Relaxed structures: W2SSeTe2

Hydrostatic pressure was applied to W2SSeTe2. The atoms and the lattice relaxed at each pressure.

W2SSeTe2 (P3m1), relaxed in LDA (GPAW):
{"group": "P3m1", "cell": {"a": 3.322, "c": 13.064}, "sites": [["S", "1a", 0, 0, 0.625], ["Se", "1b", "1/3", "2/3", 0.1219], ["Te", "1a", 0, 0, 0.8809], ["Te", "1b", "1/3", "2/3", 0.3897], ["W", "1a", 0, 0, 0.246], ["W", "1b", "1/3", "2/3", 0.7366]]}

W2SSeTe2 (P3m1), at 0.5 GPa, relaxed in r2SCAN+rVV10 (VASP):
{"group": "P3m1", "cell": {"a": 3.379, "c": 13.36}, "sites": [["S", "1a", 0, 0, 0.6272], ["Se", "1b", "1/3", "2/3", 0.1246], ["Te", "1a", 0, 0, 0.8782], ["Te", "1b", "1/3", "2/3", 0.387], ["W", "1a", 0, 0, 0.2463], ["W", "1b", "1/3", "2/3", 0.7367]]}

W2SSeTe2 (P3m1), at 0.5 GPa, relaxed in rev-vdW-DF2 (VASP):
{"group": "P3m1", "cell": {"a": 3.375, "c": 13.261}, "sites": [["S", "1a", 0, 0, 0.6252], ["Se", "1b", "1/3", "2/3", 0.1221], ["Te", "1a", 0, 0, 0.8806], ["Te", "1b", "1/3", "2/3", 0.3895], ["W", "1a", 0, 0, 0.2461], ["W", "1b", "1/3", "2/3", 0.7365]]}

W2SSeTe2 (P3m1), at 0.5 GPa, relaxed in LDA (GPAW):
{"group": "P3m1", "cell": {"a": 3.316, "c": 12.978}, "sites": [["S", "1a", 0, 0, 0.6241], ["Se", "1b", "1/3", "2/3", 0.1209], ["Te", "1a", 0, 0, 0.8819], ["Te", "1b", "1/3", "2/3", 0.3907], ["W", "1a", 0, 0, 0.246], ["W", "1b", "1/3", "2/3", 0.7365]]}

W2SSeTe2 (P3m1), at 1 GPa, relaxed in r2SCAN+rVV10 (VASP):
{"group": "P3m1", "cell": {"a": 3.373, "c": 13.268}, "sites": [["S", "1a", 0, 0, 0.6263], ["Se", "1b", "1/3", "2/3", 0.1236], ["Te", "1a", 0, 0, 0.8792], ["Te", "1b", "1/3", "2/3", 0.388], ["W", "1a", 0, 0, 0.2462], ["W", "1b", "1/3", "2/3", 0.7367]]}

W2SSeTe2 (P3m1), at 1 GPa, relaxed in rev-vdW-DF2 (VASP):
{"group": "P3m1", "cell": {"a": 3.369, "c": 13.184}, "sites": [["S", "1a", 0, 0, 0.6244], ["Se", "1b", "1/3", "2/3", 0.1212], ["Te", "1a", 0, 0, 0.8815], ["Te", "1b", "1/3", "2/3", 0.3904], ["W", "1a", 0, 0, 0.2461], ["W", "1b", "1/3", "2/3", 0.7364]]}

W2SSeTe2 (P3m1), at 1 GPa, relaxed in LDA (GPAW):
{"group": "P3m1", "cell": {"a": 3.31, "c": 12.902}, "sites": [["S", "1a", 0, 0, 0.6232], ["Se", "1b", "1/3", "2/3", 0.1201], ["Te", "1a", 0, 0, 0.8827], ["Te", "1b", "1/3", "2/3", 0.3916], ["W", "1a", 0, 0, 0.246], ["W", "1b", "1/3", "2/3", 0.7364]]}

W2SSeTe2 (P3m1), at 2 GPa, relaxed in r2SCAN+rVV10 (VASP):
{"group": "P3m1", "cell": {"a": 3.362, "c": 13.121}, "sites": [["S", "1a", 0, 0, 0.6249], ["Se", "1b", "1/3", "2/3", 0.1221], ["Te", "1a", 0, 0, 0.8808], ["Te", "1b", "1/3", "2/3", 0.3897], ["W", "1a", 0, 0, 0.2461], ["W", "1b", "1/3", "2/3", 0.7366]]}

W2SSeTe2 (P3m1), at 2 GPa, relaxed in rev-vdW-DF2 (VASP):
{"group": "P3m1", "cell": {"a": 3.358, "c": 13.026}, "sites": [["S", "1a", 0, 0, 0.6226], ["Se", "1b", "1/3", "2/3", 0.1198], ["Te", "1a", 0, 0, 0.8829], ["Te", "1b", "1/3", "2/3", 0.3925], ["W", "1a", 0, 0, 0.2462], ["W", "1b", "1/3", "2/3", 0.7361]]}

W2SSeTe2 (P3m1), at 2 GPa, relaxed in LDA (GPAW):
{"group": "P3m1", "cell": {"a": 3.3, "c": 12.779}, "sites": [["S", "1a", 0, 0, 0.6218], ["Se", "1b", "1/3", "2/3", 0.1187], ["Te", "1a", 0, 0, 0.8841], ["Te", "1b", "1/3", "2/3", 0.3931], ["W", "1a", 0, 0, 0.246], ["W", "1b", "1/3", "2/3", 0.7362]]}
